Computed properties of ReMoS2Te2 (Pmn21)

ReMoS2Te2 was modelled from WMoS2Te2 (Pmn21; itself made from WTe2 by substitution) by replacing W by Re.

How was it computed?
Structure relaxed by rev-vdW-DF2 in the program VASP.

Computing times, on virtual CPUs of a shared server
Method | k-points | One run
rev-vdW-DF2 (VASP) | 10×6×3 | 4 min on 8 CPUs
One run is the wall time to compute the 12-atom cell from scratch, at fixed geometry with those k-points, plus any analysis of its bands, orbitals and charges, which differs between methods.

A machine-learned potential finds that this structure, once disturbed, distorts and gains at least 29 meV per atom. The density of states is a broadened average over interpolated bands, and can be 20% or more from the value at the Fermi level itself. The formation energy's elemental references include the S8 molecule.

Where are the atoms?
The crystal is orthorhombic (Pmn21). Its primitive cell in extended XYZ format, in Å:
12
Lattice="3.2349 0 0 0 6.0149 0 0 0 14.0651" pbc="T T T"
S 1.617 4.814 5.502
S 0 1.201 12.535
S 0 3.322 1.285
S 1.617 2.692 8.318
Mo 1.617 0.407 7.213
Mo 0 5.608 0.18
Te 1.617 4.166 12.475
Te 0 1.849 5.443
Te 0 5.682 9.251
Te 1.617 0.333 2.219
Re 1.617 1.95 0.073
Re 0 4.065 7.105

What does the calculation predict?
Formation energy (eV/atom): rev-vdW-DF2 gives −0.422
Volume per atom (Å³): rev-vdW-DF2 gives 22.81
Density of states within 0.4 eV of E_F (states/eV per atom): rev-vdW-DF2 gives 0.28

It has no band gap in rev-vdW-DF2.